Relaxed structures from a DFT study of interstitial W in RuSi (P213)

They can include metastable forms and reference structures, such as a clean host or a free molecule. Learned potentials proposed many of the starting structures, and made any amorphous part.

A periodic cell (Ru80Si80W, charge +3, atomic moments summing to 1 μB), relaxed in r2SCAN:
161
Lattice="4.7051 9.4102 9.4102 9.4102 -4.7051 9.4102 4.7051 9.4102 -9.4102" pbc="T T T"
Ru 6.498 8.86 -6.485
Si 5.325 7.175 -5.19
Si 7.687 8.929 -4.337
Si 7.473 13.686 -4.279
Ru 5.309 5.194 -4.092
Ru 5.678 9.959 -3.928
Ru 4.2 7.617 -2.92
Ru 8.894 7.562 -2.87
Ru 8.894 12.346 -2.89
Si 6.663 6.627 -2.705
Si 6.729 11.473 -2.652
Si 4.321 5.107 -1.886
Si 8.971 5.099 -1.941
Si 9 9.793 -1.887
Si 9.01 14.548 -1.922
Ru 6.51 4.122 -1.763
Ru 6.569 8.805 -1.661
Ru 11.222 8.806 -1.743
Ru 2.972 1.801 -0.578
Ru 12.317 6.421 -0.464
Ru 7.629 6.457 -0.523
Ru 7.633 11.231 -0.512
Si 5.15 2.756 -0.39
Si 5.139 7.453 -0.391
Si 9.798 7.464 -0.403
Si 9.838 12.198 -0.399
Si 11.977 4.096 0.333
Si 2.782 4.284 0.435
Si 7.451 4.267 0.441
Si 12.173 9.041 0.44
Si 7.469 13.702 0.433
Ru 0.704 0.598 0.474
Si 7.487 9.036 0.483
Ru 9.91 5.237 0.587
Ru 5.264 5.255 0.586
Ru 5.269 9.979 0.586
Ru 9.966 10.001 0.554
Ru 9.961 14.716 0.575
Ru 4.162 2.909 1.801
Ru 8.81 2.859 1.786
Ru 4.15 7.614 1.806
Ru 8.829 7.636 1.814
Ru 13.558 7.689 1.777
Ru 8.857 12.34 1.809
Ru 8.834 17.098 1.792
Si 13.139 5.416 1.942
Si 6.623 6.655 1.946
Si 11.16 6.838 1.871
Si 11.35 11.366 1.946
Si 11.392 16.061 1.923
Si 1.985 1.924 1.954
Si 6.618 1.923 1.958
Si 6.642 11.358 1.952
Si 4.312 0.41 2.766
Si 4.287 5.105 2.786
Si 8.902 5.099 2.768
Si 8.974 9.871 2.761
Si 13.726 9.869 2.793
Si 8.986 14.512 2.756
Ru 6.495 4.141 2.938
Ru 11.09 4.093 2.908
Ru 6.487 8.865 2.933
Ru 11.164 8.95 2.915
Ru 11.206 13.567 2.912
Ru 12.143 6.473 4.031
Ru 12.335 1.793 4.146
W 13.443 4.467 4.096
Ru 7.588 6.523 4.15
Ru 2.989 1.787 4.152
Ru 7.581 1.756 4.165
Si 9.718 2.674 4.225
Ru 7.616 11.219 4.159
Ru 12.325 11.219 4.157
Ru 12.361 15.89 4.168
Si 5.152 2.758 4.321
Si 14.531 7.312 4.279
Si 5.111 7.477 4.303
Si 9.77 7.555 4.291
Si 9.835 12.177 4.299
Si 14.544 12.163 4.304
Si 7.451 4.303 5.143
Si 7.47 9.018 5.13
Si 12.17 8.992 5.107
Si 7.478 13.676 5.127
Si 12.209 13.662 5.116
Si 7.475 -0.451 5.151
Ru 5.29 0.531 5.321
Ru 9.975 0.538 5.277
Ru 5.269 5.277 5.289
Ru 9.855 5.331 5.294
Ru 5.269 9.98 5.281
Ru 9.976 9.989 5.281
Ru 14.675 9.956 5.268
Ru 14.694 14.649 5.27
Si 11.596 3.885 5.385
Ru 13.544 7.583 6.441
Ru 8.855 -1.815 6.545
Ru 8.859 2.916 6.487
Ru 4.146 7.626 6.513
Ru 8.835 7.647 6.504
Ru 8.859 12.329 6.51
Ru 13.555 12.304 6.501
Si 11.342 6.652 6.618
Si 16.056 11.328 6.631
Si 6.656 -2.813 6.692
Si 11.363 1.837 6.726
Si 6.655 1.946 6.666
Si 6.649 6.652 6.653
Si 6.662 11.344 6.653
Si 11.352 11.343 6.651
Si 13.675 9.784 7.448
Si 9.001 0.405 7.488
Si 8.968 5.119 7.515
Si 13.79 5.113 7.505
Si 9.023 9.831 7.478
Ru 11.221 -0.562 7.63
Ru 6.516 4.162 7.645
Ru 11.208 8.833 7.614
Ru 6.52 8.858 7.609
Ru 15.91 8.893 7.642
Ru 15.879 13.531 7.587
Ru 11.19 4.128 7.671
Ru 7.63 1.795 8.847
Ru 12.338 6.473 8.826
Ru 12.32 11.166 8.844
Ru 12.342 1.786 8.868
Ru 7.624 6.513 8.868
Ru 17.012 11.212 8.874
Si 9.837 -1.912 8.981
Si 9.82 2.765 9.025
Si 5.129 7.49 8.979
Si 9.844 7.46 8.999
Si 14.527 7.472 8.995
Si 14.486 12.14 8.975
Si 7.568 8.996 9.805
Si 12.179 8.967 9.82
Si 7.472 4.307 9.852
Si 12.195 4.302 9.862
Ru 9.993 0.572 9.98
Ru 9.979 5.264 9.983
Ru 9.99 9.948 9.979
Ru 14.662 9.947 9.973
Ru 8.851 2.917 11.215
Ru 8.875 7.607 11.215
Ru 13.545 7.604 11.204
Si 16.029 11.292 11.335
Si 11.361 1.93 11.364
Si 11.351 6.632 11.364
Si 9.018 5.11 12.182
Si 13.7 5.117 12.19
Si 13.67 9.791 12.178
Ru 11.214 4.131 12.334
Ru 11.201 8.833 12.347
Ru 15.899 8.853 12.328
Ru 11.184 -0.601 12.35
Ru 12.325 1.773 13.566
Ru 12.335 6.491 13.574
Si 9.877 7.438 13.73
Si 14.527 7.473 13.724
Si 12.19 4.281 14.529
Si 13.715 5.124 16.886

A periodic cell (Ru36Si36W, charge +4), relaxed in HSE06:
73
Lattice="0 -4.7051 -9.4102 -9.4102 0 4.7051 -4.7051 9.4102 0" pbc="T T T"
Ru -5.222 2.931 -7.654
Si -2.725 -2.743 -7.489
Si -5.119 5.129 -6.658
Si -5.065 0.446 -6.649
Ru -2.926 -0.59 -6.474
Ru -7.646 -0.451 -6.523
Ru -7.65 4.166 -6.508
Ru -6.627 -2.947 -5.412
W -10.022 4.436 -5.356
Ru -1.733 -2.928 -5.305
Ru -11.135 1.822 -5.305
Ru -6.433 1.8 -5.283
Si -8.74 2.444 -5.207
Si -4.263 -2.099 -5.129
Si -8.999 -1.852 -5.135
Si -4.233 2.744 -5.087
Si -6.428 4.22 -4.356
Si -11.318 -0.413 -4.324
Si -6.597 -0.442 -4.349
Si -1.94 -0.419 -4.304
Ru -4.122 5.248 -4.154
Ru -8.921 -4.063 -4.145
Ru -8.784 0.522 -4.096
Ru -4.111 0.552 -4.144
Si -11.906 3.933 -4.048
Ru -8.403 5.237 -3.927
Ru -5.258 -1.811 -2.975
Ru -9.926 2.939 -2.975
Ru -5.247 7.608 -2.957
Ru -9.973 -1.757 -2.93
Ru -5.226 2.861 -2.878
Si -7.452 -2.749 -2.825
Si -2.762 1.955 -2.787
Si -12.148 1.845 -2.712
Si -7.427 1.899 -2.68
Si -7.402 6.778 -2.677
Si -5.099 0.383 -1.966
Si -9.82 0.398 -1.922
Si -9.706 5.127 -1.926
Si -5.134 5.08 -1.95
Ru -7.621 -0.585 -1.828
Ru -2.863 -0.512 -1.797
Ru -12.319 4.133 -1.767
Ru -2.895 4.178 -1.811
Ru -7.539 4.06 -1.655
Ru -11.193 1.787 -0.591
Ru -1.741 1.855 -0.616
Ru -11.197 6.484 -0.61
Ru -6.486 6.497 -0.555
Si -9.006 -1.968 -0.464
Ru -6.447 1.678 -0.468
Si -4.359 7.391 -0.514
Si -8.993 7.512 -0.466
Si -9.012 2.756 -0.445
Si -4.26 2.801 -0.442
Si -6.831 -0.605 0.302
Si -11.329 4.318 0.395
Si -6.55 9.036 0.38
Ru -8.886 0.561 0.548
Ru -3.978 0.614 0.477
Si -6.632 4.351 0.469
Ru -8.853 5.344 0.541
Ru -4.075 5.28 0.54
Ru -9.986 2.948 1.741
Ru -9.995 7.7 1.744
Ru -5.245 2.988 1.76
Si -5.668 0.727 1.905
Si -7.649 2.147 1.851
Si -12.185 6.613 1.902
Si -7.413 6.687 1.876
Si -9.867 0.428 2.722
Si -9.854 5.125 2.688
Ru -12.399 8.816 2.9

A periodic cell (Ru36Si36W, charge +3, net moment 1 μB), relaxed in HSE06:
73
Lattice="0 -4.7051 -9.4102 -9.4102 0 4.7051 -4.7051 9.4102 0" pbc="T T T"
Ru -5.218 2.924 -7.649
Si -2.729 -2.759 -7.479
Si -5.123 5.12 -6.656
Si -5.066 0.444 -6.647
Ru -2.929 -0.597 -6.476
Ru -7.65 -0.445 -6.531
Ru -7.6 4.146 -6.517
Ru -6.654 -2.92 -5.421
W -10.061 4.479 -5.37
Ru -1.728 -2.922 -5.297
Ru -11.143 1.823 -5.297
Ru -6.431 1.792 -5.278
Si -8.75 2.497 -5.184
Si -4.266 -2.112 -5.132
Si -9.002 -1.851 -5.131
Si -4.239 2.74 -5.088
Si -6.601 -0.44 -4.353
Si -6.43 4.223 -4.363
Si -11.319 -0.414 -4.324
Si -1.942 -0.43 -4.308
Ru -4.12 5.249 -4.152
Ru -8.919 -4.071 -4.144
Ru -8.784 0.527 -4.108
Ru -4.112 0.549 -4.142
Si -11.871 3.938 -4.032
Ru -8.413 5.233 -3.936
Ru -5.265 -1.812 -2.98
Ru -5.245 7.606 -2.954
Ru -9.977 -1.76 -2.93
Ru -9.913 2.899 -2.929
Ru -5.228 2.863 -2.878
Si -7.454 -2.752 -2.829
Si -2.762 1.955 -2.788
Si -12.145 1.847 -2.709
Si -7.429 1.903 -2.688
Si -7.404 6.763 -2.68
Si -5.097 0.381 -1.968
Si -9.822 0.399 -1.933
Si -9.707 5.116 -1.934
Si -5.132 5.082 -1.949
Ru -7.622 -0.586 -1.834
Ru -2.859 -0.52 -1.802
Ru -12.321 4.126 -1.759
Ru -2.894 4.176 -1.812
Ru -7.536 4.062 -1.653
Ru -11.198 1.775 -0.58
Ru -1.735 1.851 -0.621
Ru -11.194 6.484 -0.614
Ru -6.481 6.498 -0.553
Si -9.005 -1.969 -0.464
Ru -6.45 1.678 -0.475
Si -4.35 7.401 -0.497
Si -8.99 7.514 -0.465
Si -9.016 2.755 -0.449
Si -4.259 2.8 -0.447
Si -6.831 -0.605 0.3
Si -11.328 4.32 0.395
Si -6.554 9.032 0.385
Ru -8.887 0.561 0.545
Ru -3.977 0.615 0.462
Si -6.635 4.355 0.469
Ru -4.075 5.279 0.543
Ru -8.852 5.35 0.54
Ru -9.986 2.953 1.738
Ru -9.99 7.705 1.749
Si -7.652 2.153 1.844
Ru -5.248 2.989 1.752
Si -5.659 0.735 1.893
Si -12.183 6.614 1.908
Si -7.407 6.682 1.885
Si -9.87 0.425 2.722
Si -9.848 5.137 2.697
Ru -12.403 8.824 2.892

A periodic cell (Ru36Si36W, charge +4), relaxed in DD-RSH-CAM:
73
Lattice="0 -4.7051 -9.4102 -9.4102 0 4.7051 -4.7051 9.4102 0" pbc="T T T"
Ru -5.214 2.925 -7.647
Si -2.729 -2.743 -7.49
Si -5.065 0.449 -6.655
Si -5.122 5.129 -6.657
Ru -2.922 -0.585 -6.475
Ru -7.641 -0.445 -6.53
Ru -7.632 4.169 -6.519
Ru -6.639 -2.933 -5.399
W -10.018 4.441 -5.352
Ru -1.738 -2.923 -5.303
Ru -11.142 1.822 -5.301
Ru -6.432 1.798 -5.283
Si -8.739 2.442 -5.215
Si -4.27 -2.089 -5.13
Si -8.999 -1.846 -5.138
Si -4.233 2.745 -5.088
Si -6.427 4.213 -4.363
Si -11.317 -0.414 -4.324
Si -6.594 -0.446 -4.348
Si -1.941 -0.42 -4.3
Ru -8.925 -4.061 -4.151
Ru -4.135 5.245 -4.159
Ru -8.787 0.515 -4.103
Ru -4.117 0.549 -4.149
Si -11.904 3.929 -4.046
Ru -8.398 5.242 -3.917
Ru -5.253 -1.819 -2.963
Ru -9.916 2.919 -2.966
Ru -5.241 7.603 -2.955
Ru -9.968 -1.763 -2.926
Ru -5.225 2.854 -2.873
Si -7.452 -2.751 -2.823
Si -2.764 1.951 -2.789
Si -12.149 1.845 -2.715
Si -7.429 1.897 -2.681
Si -7.399 6.78 -2.668
Si -5.102 0.383 -1.963
Si -9.823 0.399 -1.923
Si -9.716 5.12 -1.925
Si -5.135 5.085 -1.947
Ru -7.617 -0.577 -1.832
Ru -2.855 -0.504 -1.797
Ru -12.316 4.139 -1.765
Ru -2.894 4.18 -1.816
Ru -7.533 4.062 -1.653
Ru -11.199 1.79 -0.584
Ru -1.743 1.862 -0.611
Ru -11.205 6.487 -0.601
Si -9.005 -1.966 -0.465
Ru -6.45 1.681 -0.462
Ru -6.49 6.502 -0.546
Si -4.355 7.394 -0.515
Si -8.993 7.512 -0.47
Si -9.013 2.759 -0.45
Si -4.261 2.804 -0.442
Si -6.837 -0.608 0.309
Si -11.333 4.315 0.402
Si -6.545 9.033 0.383
Ru -8.897 0.558 0.537
Ru -3.976 0.609 0.467
Si -6.629 4.35 0.473
Ru -8.863 5.338 0.53
Ru -4.077 5.279 0.528
Ru -9.983 2.943 1.744
Ru -9.984 7.689 1.748
Si -7.646 2.145 1.846
Ru -5.237 2.985 1.762
Si -5.661 0.726 1.906
Si -12.186 6.612 1.899
Si -7.415 6.685 1.873
Si -9.871 0.43 2.719
Si -9.856 5.127 2.684
Ru -12.395 8.83 2.888

A periodic cell (Ru36Si36W, charge +3, net moment 1 μB), relaxed in DD-RSH-CAM:
73
Lattice="0 -4.7051 -9.4102 -9.4102 0 4.7051 -4.7051 9.4102 0" pbc="T T T"
Ru -5.207 2.92 -7.646
Si -2.731 -2.759 -7.481
Si -5.067 0.447 -6.65
Si -5.123 5.122 -6.656
Ru -2.926 -0.592 -6.478
Ru -7.646 -0.435 -6.541
Ru -7.59 4.149 -6.524
Ru -6.667 -2.91 -5.407
W -10.057 4.48 -5.365
Ru -1.73 -2.919 -5.296
Ru -11.146 1.82 -5.298
Ru -6.435 1.793 -5.275
Si -8.751 2.493 -5.193
Si -4.273 -2.103 -5.132
Si -9.001 -1.845 -5.132
Si -4.24 2.74 -5.089
Si -6.602 -0.445 -4.353
Si -6.429 4.217 -4.366
Si -11.318 -0.415 -4.325
Si -1.941 -0.43 -4.306
Ru -4.128 5.248 -4.156
Ru -8.921 -4.072 -4.149
Ru -8.788 0.523 -4.113
Ru -4.116 0.545 -4.144
Si -11.871 3.935 -4.033
Ru -8.41 5.237 -3.933
Ru -5.262 -1.815 -2.97
Ru -5.242 7.599 -2.952
Ru -9.975 -1.763 -2.925
Ru -9.909 2.892 -2.92
Ru -5.229 2.856 -2.874
Si -7.455 -2.752 -2.827
Si -2.763 1.952 -2.789
Si -12.144 1.845 -2.713
Si -7.431 1.899 -2.686
Si -7.404 6.769 -2.674
Si -5.097 0.382 -1.963
Si -9.822 0.399 -1.932
Si -9.713 5.115 -1.933
Si -5.132 5.082 -1.947
Ru -7.614 -0.579 -1.837
Ru -2.849 -0.513 -1.806
Ru -12.318 4.131 -1.758
Ru -2.891 4.178 -1.817
Ru -7.533 4.063 -1.654
Ru -11.205 1.777 -0.577
Ru -1.738 1.859 -0.618
Ru -11.202 6.487 -0.607
Si -9.005 -1.964 -0.466
Ru -6.453 1.679 -0.468
Si -9.017 2.755 -0.451
Ru -6.486 6.5 -0.548
Si -4.348 7.4 -0.501
Si -8.992 7.516 -0.468
Si -4.259 2.801 -0.446
Si -6.834 -0.608 0.306
Si -11.329 4.319 0.399
Si -6.55 9.03 0.387
Ru -8.896 0.559 0.538
Ru -3.975 0.61 0.458
Si -6.631 4.352 0.472
Ru -8.86 5.345 0.53
Ru -4.076 5.277 0.535
Ru -9.984 2.95 1.742
Si -7.652 2.153 1.844
Ru -5.239 2.986 1.756
Ru -9.982 7.697 1.751
Si -5.654 0.732 1.901
Si -12.182 6.613 1.907
Si -7.407 6.683 1.879
Si -9.871 0.425 2.721
Si -9.85 5.139 2.693
Ru -12.4 8.829 2.885

A periodic cell (Ru36Si36W, charge +2), relaxed in DD-RSH-CAM:
73
Lattice="0 -4.7051 -9.4102 -9.4102 0 4.7051 -4.7051 9.4102 0" pbc="T T T"
Ru -5.282 2.999 -7.682
Si -2.792 -2.746 -7.468
Si -4.942 0.877 -6.926
Si -5.132 5.156 -6.664
Si -5.109 -4.293 -6.638
Ru -3.002 -0.572 -6.473
Ru -7.626 4.133 -6.486
Si -5.583 -0.767 -5.673
Ru -6.439 -2.897 -5.275
Ru -11.272 1.846 -5.309
Ru -6.469 1.755 -5.294
Ru -1.808 -2.94 -5.23
Si -9.012 -1.901 -5.089
Si -9.068 2.82 -5.12
Si -4.284 2.785 -5.063
Si -3.993 -2.108 -4.814
Si -11.341 -0.408 -4.328
Si -6.646 4.236 -4.298
Si -11.369 4.297 -4.297
Ru -8.849 -4.099 -4.166
Si -1.955 -0.386 -4.249
Ru -9.067 0.633 -4.16
Ru -4.199 0.501 -4.082
Ru -8.816 5.172 -4.075
Ru -4.187 5.257 -4.111
W -6.987 -0.477 -3.878
Ru -10.018 -1.816 -2.876
Ru -10.009 2.935 -2.888
Ru -5.3 2.885 -2.904
Ru -5.311 7.618 -2.891
Si -7.505 1.925 -2.753
Si -12.141 1.997 -2.826
Si -7.525 -2.81 -2.678
Ru -5.224 -1.906 -2.733
Si -2.795 1.923 -2.74
Si -7.454 6.581 -2.666
Si -9.91 0.379 -1.895
Si -5.167 0.401 -1.901
Si -9.847 5.08 -1.851
Si -5.147 5.091 -1.926
Ru -7.642 4.111 -1.754
Ru -2.939 4.142 -1.799
Ru -12.372 4.156 -1.778
Ru -2.926 -0.566 -1.741
Ru -7.6 -0.568 -1.519
Ru -11.28 1.774 -0.567
Ru -1.81 1.818 -0.555
Ru -6.539 1.781 -0.53
Si -4.313 2.75 -0.474
Ru -11.251 6.446 -0.493
Ru -6.519 6.476 -0.531
Si -4.335 7.531 -0.472
Si -9.053 -1.964 -0.355
Si -9.068 2.765 -0.404
Si -9.029 7.468 -0.375
Si -11.408 4.274 0.426
Si -6.709 4.278 0.411
Si -6.687 9.049 0.404
Ru -4.11 5.322 0.458
Si -6.651 -0.352 0.571
Ru -8.933 0.589 0.586
Ru -4.168 0.588 0.588
Ru -8.899 5.265 0.58
Ru -5.267 2.945 1.692
Ru -10.056 2.917 1.77
Ru -9.983 7.623 1.808
Si -7.501 1.938 1.895
Si -12.213 6.68 1.919
Si -7.503 6.673 1.917
Si -9.866 0.432 2.785
Ru -7.715 4.121 2.82
Si -9.917 5.116 2.761
Ru -12.338 8.905 2.901

A periodic cell (Ru36Si36W, charge +2), relaxed in HSE06:
73
Lattice="0 -4.7051 -9.4102 -9.4102 0 4.7051 -4.7051 9.4102 0" pbc="T T T"
Ru -5.29 2.981 -7.667
Si -2.76 -2.718 -7.486
Si -5.07 0.784 -6.978
Si -5.123 5.139 -6.66
Si -5.106 -4.287 -6.632
Ru -7.685 -0.577 -6.58
Ru -2.997 -0.566 -6.471
Ru -7.62 4.135 -6.488
Si -5.592 -0.762 -5.555
Ru -1.782 -2.935 -5.262
Ru -6.485 1.742 -5.298
Ru -11.323 1.864 -5.335
Ru -6.44 -2.912 -5.243
Si -9.121 2.861 -5.164
Si -9.019 -1.899 -5.11
Si -4.286 2.755 -5.07
Si -3.965 -2.126 -4.867
Si -11.333 -0.381 -4.35
Si -1.946 -0.374 -4.258
Ru -9.062 0.691 -4.332
Si -6.642 4.24 -4.303
Si -11.382 4.274 -4.287
Ru -8.835 -4.097 -4.14
Ru -4.19 0.52 -4.06
Ru -8.81 5.176 -4.091
Ru -4.184 5.247 -4.108
W -7.078 -0.457 -3.833
Ru -9.984 -1.737 -2.904
Ru -10.007 2.912 -2.894
Ru -5.313 2.893 -2.918
Ru -5.314 7.624 -2.895
Ru -5.224 -1.92 -2.776
Si -7.514 1.91 -2.751
Si -12.154 1.956 -2.799
Si -7.517 -2.816 -2.653
Si -2.791 1.929 -2.729
Si -7.463 6.588 -2.667
Si -9.796 0.415 -1.912
Si -5.189 0.383 -1.89
Si -9.843 5.066 -1.865
Si -5.152 5.087 -1.931
Ru -12.373 4.122 -1.774
Ru -7.65 4.114 -1.765
Ru -2.956 4.125 -1.792
Ru -2.953 -0.576 -1.737
Ru -7.565 -0.616 -1.467
Ru -11.249 1.763 -0.568
Ru -6.524 1.821 -0.532
Ru -1.805 1.8 -0.548
Ru -11.231 6.41 -0.494
Ru -6.511 6.474 -0.541
Si -4.322 7.512 -0.462
Si -9.053 2.769 -0.386
Si -4.316 2.765 -0.441
Si -9.042 7.453 -0.385
Si -9.037 -1.978 -0.342
Si -11.411 4.254 0.432
Si -6.711 4.271 0.393
Si -6.689 9.033 0.406
Ru -4.113 5.305 0.47
Si -6.626 -0.298 0.588
Ru -8.912 0.593 0.617
Ru -4.162 0.608 0.601
Ru -8.884 5.266 0.584
Ru -5.293 2.969 1.746
Ru -10.041 2.922 1.786
Ru -9.993 7.638 1.798
Si -7.507 1.943 1.918
Si -12.225 6.698 1.9
Si -7.521 6.677 1.921
Si -9.92 5.134 2.749
Si -9.861 0.433 2.787
Ru -12.348 8.919 2.913

A periodic cell (Ru36Si36W, charge +2), relaxed in DD-RSH-CAM:
73
Lattice="0 -4.7051 -9.4102 -9.4102 0 4.7051 -4.7051 9.4102 0" pbc="T T T"
Ru -5.285 2.981 -7.668
Si -2.762 -2.718 -7.488
Si -5.052 0.791 -6.977
Si -5.124 5.139 -6.658
Si -5.105 -4.285 -6.628
Ru -7.689 -0.569 -6.589
Ru -2.989 -0.56 -6.479
Ru -7.61 4.142 -6.493
Si -5.593 -0.767 -5.57
Ru -1.782 -2.931 -5.257
Ru -6.483 1.744 -5.289
Ru -11.331 1.868 -5.329
Ru -6.444 -2.913 -5.238
Si -9.119 2.863 -5.164
Si -9.018 -1.899 -5.115
Si -4.283 2.758 -5.073
Si -3.964 -2.126 -4.867
Si -11.337 -0.384 -4.346
Si -1.945 -0.382 -4.259
Ru -9.067 0.685 -4.323
Si -6.638 4.241 -4.302
Si -11.383 4.275 -4.282
Ru -8.846 -4.097 -4.146
Ru -4.198 0.51 -4.07
Ru -8.813 5.17 -4.096
Ru -4.19 5.24 -4.116
W -7.076 -0.463 -3.837
Ru -9.979 -1.744 -2.902
Ru -10 2.907 -2.889
Ru -5.309 2.886 -2.914
Ru -5.311 7.617 -2.888
Ru -5.223 -1.928 -2.766
Si -7.519 1.918 -2.755
Si -12.154 1.954 -2.802
Si -7.522 -2.814 -2.655
Si -2.793 1.924 -2.734
Si -7.466 6.588 -2.666
Si -9.798 0.416 -1.909
Si -5.191 0.388 -1.891
Si -9.841 5.067 -1.863
Si -5.156 5.088 -1.932
Ru -12.364 4.13 -1.778
Ru -7.641 4.125 -1.769
Ru -2.949 4.129 -1.8
Ru -2.946 -0.569 -1.74
Ru -7.564 -0.605 -1.453
Ru -11.251 1.766 -0.56
Ru -6.533 1.825 -0.529
Ru -1.811 1.804 -0.545
Ru -11.234 6.416 -0.489
Ru -6.518 6.478 -0.532
Si -4.326 7.516 -0.465
Si -9.05 2.773 -0.388
Si -4.317 2.765 -0.447
Si -9.039 7.458 -0.383
Si -9.038 -1.976 -0.341
Si -11.409 4.252 0.433
Si -6.706 4.27 0.396
Si -6.689 9.033 0.409
Ru -4.118 5.3 0.455
Si -6.621 -0.298 0.6
Ru -8.919 0.587 0.61
Ru -4.165 0.603 0.595
Ru -8.889 5.264 0.581
Ru -5.285 2.956 1.742
Ru -10.039 2.915 1.79
Ru -9.991 7.63 1.806
Si -7.508 1.943 1.916
Si -12.229 6.694 1.901
Si -7.517 6.676 1.921
Si -9.865 0.431 2.787
Si -9.924 5.135 2.751
Ru -12.344 8.927 2.911
